Computed properties of AgLaPd2Al2 (P-3m1)

This crystal was derived from MgLaPt2Al2 (P-3m1) by replacing Mg by Ag, then replacing Pt by Pd.

How was it computed?
The geometry is from r2SCAN (our DFT code, 500 eV cutoff) under symmetry constraints. Single-point runs followed with RPA@r2SCAN (VASP). Values from the hybrid HSE06 (our DFT code) and PBEsol (our DFT code) follow a separate relaxation.

Computing times, on virtual CPUs of a shared AMD EPYC server
Method | k-points | One run
r2SCAN (our DFT code) | 10×10×5 | 38 s on 1 CPU
r2SCAN (VASP) | 10×10×5 | not given
PBEsol (our DFT code) | 10×10×5 | 26 s on 1 CPU
r2SCAN+SOC (our DFT code) | 10×10×5 | 62 s on 1 CPU
HSE06 (our DFT code) | 10×10×5 | 30 s on 8 CPUs
RPA@r2SCAN (VASP) | n/a | not given
One run is the wall time to compute the 6-atom cell from scratch, at fixed geometry with those k-points, plus any analysis of its bands, orbitals and charges, which differs between methods. The RPA's time for a cell covers about twenty starts of its program, on the primitive cell and several k-meshes, which count as one run.

The RPA's numerical error is about 5 meV per atom in a crystal with a clear gap and 15 in one without, or at times three times that, so it doesn't resolve smaller differences. HSE06 tends to make a metal's bands too wide and its moments too large, so a GGA is often nearer to measurement. The density of states is a broadened average over interpolated bands, and can be 20% or more from the value at the Fermi level itself.

What does the calculation predict?
Property | Method and value
Formation energy (eV/atom) | r2SCAN gives −0.695, HSE06 gives −0.786, PBEsol gives −0.674, RPA@r2SCAN gives −0.667
Volume per atom (Å³) | r2SCAN gives 19.48, HSE06 gives 19.53, PBEsol gives 18.92
Density of states within 0.4 eV of E_F (states/eV per atom) | r2SCAN gives 0.53, HSE06 gives 0.47, PBEsol gives 0.56

It has no band gap in r2SCAN. It has none in HSE06 either.

What is known of its stability?
At 0 K, the machine-learned potential SevenNet-l3i5 finds no imaginary vibration in a supercell of 48 atoms.

Where are the atoms?
The crystal is trigonal (P-3m1). Its primitive cell in extended XYZ format, in Å:
6
Lattice="4.393 0 0 -2.1965 3.8045 0 0 0 6.9923" pbc="T T T"
Ag 0 0 3.496
Al 0 2.536 4.622
Al 2.197 1.268 2.37
La 0 0 0
Pd 0 2.536 2.029
Pd 2.197 1.268 4.963